BeMgSi2As4 (I-42m)

This crystal was derived from BeZnGe2As4 (I-42m) by replacing Zn by Mg, then replacing Ge by Si.

How was it computed?
The geometry is from r2SCAN (our DFT code, 500 eV cutoff) under symmetry constraints. Values from the hybrid HSE06 (VASP), PBEsol (our DFT code) and the machine-learned potential PET-OMAD-S follow a separate relaxation.

Computing times, on virtual CPUs of a shared AMD EPYC server
Method | k-points | One run
r2SCAN (our DFT code) | 6×6×6 | 57 s on 1 CPU
r2SCAN (VASP) | 6×6×6 | not given
PBEsol (our DFT code) | 6×6×6 | 37 s on 1 CPU
r2SCAN+SOC (our DFT code) | 6×6×6 | 68 s on 2 CPUs
r2SCAN0 (our DFT code) | 3×3×3 | 89 s on 1 CPU
HSE06 (VASP) | 3×3×3 | not given
PET-OMAD-S | n/a | under 1 s on 1 CPU
One run is the wall time to compute the 8-atom cell from scratch, at fixed geometry with those k-points, plus any analysis of its bands, orbitals and charges, which differs between methods. Semilocal runs correct the energies, forces and stresses of r2SCAN0 (our DFT code) and HSE06 (VASP) for a coarse k-mesh, and a single run's time leaves them out.

The HSE06 k-mesh is coarse, which can put its gap about 0.1 eV off.

Where are the atoms?
data_BeMgSi2As4
_symmetry_space_group_name_H-M 'I-42m'
_symmetry_Int_Tables_number 121
_cell_length_a 5.486
_cell_length_b 5.486
_cell_length_c 11.165
_cell_angle_alpha 90
_cell_angle_beta 90
_cell_angle_gamma 90
loop_
_atom_site_label
_atom_site_fract_x
_atom_site_fract_y
_atom_site_fract_z
Be1 0 0 0
Mg1 0 0 0.5
Si1 0 0.5 0.25
As1 0.2716 0.2716 0.3749

Mg has 4 As at 2.53 Å; Be has 4 As at 2.26 Å; Si has 4 As at 2.39 Å.

What does the calculation predict?
Property | r2SCAN | HSE06 | PBEsol | PET-OMAD-S
Band gap (eV) | 0.71 | 1.10 | 0.32 | n/a
Formation energy (eV/atom) | −0.290 | −0.290 | −0.178 | −0.183
Volume per atom (Å³) | 21.00 | 20.89 | 20.84 | 20.94
Bulk modulus (GPa) | n/a | n/a | 72 | 69
Harmonic-mean electron mass (m_e) | 0.175 | 0.174 | 0.160 | n/a
Harmonic-mean hole mass (m_e) | 0.25 | 0.26 | 0.19 | n/a
Shear modulus (GPa) | n/a | n/a | 39 | 36
Debye temperature from elasticity (K) | n/a | n/a | 382 | 369

In r2SCAN the gap is indirect; the valence edge is mainly As p.

What is known of its stability?
At 0 K, r2SCAN finds no imaginary vibration at the zone centre.